Trigonal VTi5C4Si2 from first principles

This crystal was modelled from TaTi5C4Si2 (P3m1; itself made from Ti3C2Si by substitution) by replacing Ta by V.

Method
r2SCAN: meta-GGA DFT (VASP), gave the structure
PBEsol: plane-wave DFT (Quantum ESPRESSO), relaxed for itself
MACE-MPA-0: machine-learned potential, relaxed for itself
LAK: meta-GGA DFT (VASP), relaxed for itself

Computing times, on virtual CPUs of a shared server
Method | k-points | One run
r2SCAN (VASP) | 12×12×2 | not given
r2SCAN (GPAW) | 12×12×2 | 3.8 min on 8 CPUs
PBEsol (Quantum ESPRESSO) | 12×12×2 | not given
LAK (VASP) | 12×12×2 | not given
MACE-MPA-0 | n/a | under 1 s on 1 CPU
One run is the wall time to compute the 12-atom cell from scratch, at fixed geometry with those k-points, plus any analysis of its bands, orbitals and charges, which differs between methods.

The density of states is a broadened average over interpolated bands, and can be 20% or more from the value at the Fermi level itself. The formation energy's elemental references include diamond-cubic C.

Properties
Method | Formation energy (eV/atom) | Volume per atom (Å³) | Bulk modulus (GPa) | Density of states within 0.4 eV of E_F (states/eV per atom)
r2SCAN | −0.910 | 11.74 | n/a | 0.35
PBEsol | −0.878 | 11.47 | n/a | 0.36
MACE-MPA-0 | −0.809 | 11.71 | 197 | n/a
LAK | −0.819 | 11.94 | n/a | 0.35

It has no band gap in r2SCAN, and the states at the Fermi level are mainly Ti d and V d.

Stability
At 0 K, MACE-MPA-0 finds it unstable, with imaginary vibration in a supercell of 48 atoms (down to 99i cm⁻¹).

Structure
The crystal is trigonal (P3m1). Its primitive cell in POSCAR format:
VTi5C4Si2
1.0
3.0488 0 0
-1.5244 2.6403 0
0 0 17.5069
C Si Ti V
4 2 5 1
Direct
0.3333 0.6667 0.429
0.6667 0.3333 0.9222
0.3333 0.6667 0.0691
0.6667 0.3333 0.5757
0 0 0.7553
0 0 0.249
0.6667 0.3333 0.3652
0.3333 0.6667 0.6402
0.6667 0.3333 0.1328
0 0 0.5028
0 0 0.9954
0.3333 0.6667 0.8633